Pb3HgTe4 (C2/c)

This crystal was derived from Pb3HgTe4 (C2/m; itself made from PbTe by substitution) by rearranging the Hg and Pb atoms into a pattern of space group P1.

How was it computed?
Structure relaxed by PBEsol in the program VASP. Relaxed separately: the machine-learned potential PET-OMat-S and r2SCAN (VASP).

Computing times, on virtual CPUs of a shared Intel Xeon server
Method | k-points | One run
PBEsol (VASP) | 3×3×3 | 4.8 min on 2 CPUs
r2SCAN (VASP) | 3×3×3 | 3.4 min on 6 CPUs
MGGAC (VASP) | 3×3×3 | 8.6 min on 2 CPUs
ωB97X (VASP) | 2×2×2 | 7.2 min on 16 CPUs
HSE06 (VASP) | 2×2×2 | 4.8 min on 16 CPUs
PET-OMat-S | n/a | under 1 s on 1 CPU
One run is the wall time to compute the 16-atom cell from scratch, at fixed geometry with those k-points, plus any analysis of its bands, orbitals and charges, which differs between methods.

Spin-orbit coupling is left out of the properties listed below, though the crystal holds Hg, Pb and Te.

Where are the atoms?
data_Pb3HgTe4
_symmetry_space_group_name_H-M 'C2/c'
_symmetry_Int_Tables_number 15
_cell_length_a 15.245
_cell_length_b 9.188
_cell_length_c 7.732
_cell_angle_alpha 90
_cell_angle_beta 107.28
_cell_angle_gamma 90
loop_
_atom_site_label
_atom_site_fract_x
_atom_site_fract_y
_atom_site_fract_z
Te1 0.3722 0.3705 0.0051
Te2 0.1144 0.6328 0.0229
Hg1 0 0.5829 0.25
Pb1 0.2498 0.3905 0.2587
Pb2 0 0.1092 0.25

Hg has 6 Te at 2.86 to 3.49 Å.

What does the calculation predict?
Property | Method and value
Band gap (eV) | PBEsol gives 0.00, r2SCAN gives 0.44
Formation energy (eV/atom) | PBEsol gives −0.266, PET-OMat-S gives −0.303, r2SCAN gives −0.380
Volume per atom (Å³) | PBEsol gives 32.31, PET-OMat-S gives 35.33, r2SCAN gives 34.48
Bulk modulus (GPa) | PET-OMat-S gives 22
Harmonic-mean electron mass (m_e) | r2SCAN gives 0.187
Harmonic-mean hole mass (m_e) | r2SCAN gives 0.27

It has no band gap in PBEsol. The tight-binding model GFN1-xTB disagrees on the bulk modulus, giving 86 GPa.

What is known of its stability?
At 0 K, PET-OMat-S finds no imaginary vibration in a supercell of 32 atoms.